Relaxed structures: GeF2

In GeF2, one Ge atom in 8 was replaced by Cu, Sb or Bi. All runs used one cell of 24 atoms, in which the atoms and the lattice relaxed.

GeF2 (P212121), relaxed in r2SCAN+rVV10:
{"group": "P2_12_12_1", "cell": {"a": 4.471, "b": 5.108, "c": 8.016}, "sites": [["F", "4a", 0.041, 0.5913, 0.5275], ["F", "4a", 0.0725, 0.2353, 0.2838], ["Ge", "4a", 0.2473, 0.0063, 0.1264]]}

GeF2 (P212121), relaxed in rVV10:
{"group": "P2_12_12_1", "cell": {"a": 4.559, "b": 5.228, "c": 7.888}, "sites": [["F", "4a", 0.0354, 0.6047, 0.54], ["F", "4a", 0.0752, 0.2211, 0.2972], ["Ge", "4a", 0.2434, 0.9902, 0.6237]]}

Cu substituting for Ge in GeF2 (P212121), 1 in 8, spin-polarized, relaxed in r2SCAN+rVV10:
24
Lattice="-4.8009 4.7721 0.0077 -4.7818 -4.7567 -0.3454 5.0702 0.256 8.327" pbc="T T T"
F -7.408 1.657 0.212
F -2.29 1.732 0.264
Cu -4.148 -4.125 0.719
Ge -3.55 0.031 0.892
F -5.268 -1.213 1.525
F -0.398 -0.895 1.577
F -4.14 1.239 2.146
F -4.163 -3.455 2.46
Ge -0.998 -2.145 2.907
Ge -1.032 2.501 3.308
F -2.001 -0.504 3.815
F -2.097 4.448 3.903
F 0.354 -1.656 4.044
F -4.555 -1.507 4.131
Ge -3.37 0.127 4.989
Ge 1.417 0.117 5.125
F -1.705 -3.484 5.641
F -1.576 1.167 6.071
F -2.935 -1.171 6.209
F 2.037 -1.266 6.287
Ge -0.967 -2.215 6.804
Ge -1.101 2.528 7.203
F 0.251 -3.847 7.305
F 0.313 0.896 7.973

Cu substituting for Ge in GeF2 (P212121), 1 in 8, spin-polarized, relaxed in rVV10:
24
Lattice="-4.9253 4.9173 0.0074 -4.8671 -4.8627 -0.211 5.0743 0.1356 8.0165" pbc="T T T"
F -2.273 1.696 0.312
F -7.55 1.728 0.376
Cu -4.199 -4.27 0.805
Ge -3.609 0 0.912
F -5.307 -1.336 1.515
F -0.417 -0.98 1.452
F -4.25 1.23 2.223
Ge -1.078 -2.276 2.837
F 0.609 1.192 2.82
Ge -1.227 2.541 3.169
F -2.235 -0.668 3.609
F -2.275 4.43 3.588
F 0.246 -1.721 4.115
F -4.892 -1.631 4.321
Ge -3.555 0.091 4.945
Ge 1.366 0.09 4.897
F -1.772 -3.442 5.311
F -1.736 1.205 5.727
F 2.125 -1.237 6.227
F -2.978 -1.197 6.257
Ge -1.082 -2.241 6.674
F 0.271 -4.069 7.02
Ge -1.184 2.531 7.005
F 0.234 0.783 7.623

Bi substituting for Ge in GeF2 (P212121), 1 in 8, spin-polarized, relaxed in r2SCAN+rVV10:
24
Lattice="-4.746 5.1105 0.2281 -4.7145 -5.0839 0.472 4.1689 -0.1948 7.4902" pbc="T T T"
F -2.477 1.628 0.235
F -7.159 2.204 0.501
Ge -3.612 0.192 1.186
Bi -7.88 -0.266 1.677
F -5.796 -1.454 2.24
F -0.831 -1.073 2.188
F -4.367 1.512 2.233
F -4.345 -3.65 2.545
Ge -1.205 2.1 2.914
Ge -1.453 -2.503 3.124
F -2.889 4.408 3.572
F -2.488 -0.963 4.245
F -0.108 -2.167 4.428
F -4.889 -2.154 4.672
Ge 0.695 -0.241 4.74
Ge -3.87 -0.144 5.196
F -2.404 1.35 5.547
F -2.308 -3.79 5.632
F 1.713 -1.161 5.986
F -3.275 -0.962 6.774
Ge -1.633 2.442 6.879
Ge -1.473 -3.076 7.107
F -0.739 0.307 7.413
F -0.677 -4.751 7.494

Bi substituting for Ge in GeF2 (P212121), 1 in 8, spin-polarized, relaxed in rVV10:
24
Lattice="-4.7656 5.1911 0.1765 -4.7763 -5.205 0.4031 4.3019 -0.1675 7.5226" pbc="T T T"
F -2.415 1.641 0.351
F -7.267 2.202 0.464
Ge -3.63 0.041 1.155
Bi -7.927 -0.297 1.53
F -5.718 -1.412 2.034
F -0.738 -1.244 1.982
F -4.358 1.272 2.431
F -4.405 -3.806 2.589
Ge -1.245 2.278 2.92
Ge -1.441 -2.613 3.072
F -2.818 4.433 3.516
F -2.556 -0.876 3.935
F -0.159 -2.167 4.494
F -4.943 -2.092 4.675
Ge 0.741 -0.189 4.758
Ge -3.862 -0.116 5.127
F -2.316 1.427 5.427
F -2.356 -3.845 5.546
F 1.75 -1.114 6.095
F -3.082 -1.03 6.684
Ge -1.556 2.528 6.852
Ge -1.418 -3.119 7.044
F -0.549 -4.872 7.383
F -0.622 0.396 7.391
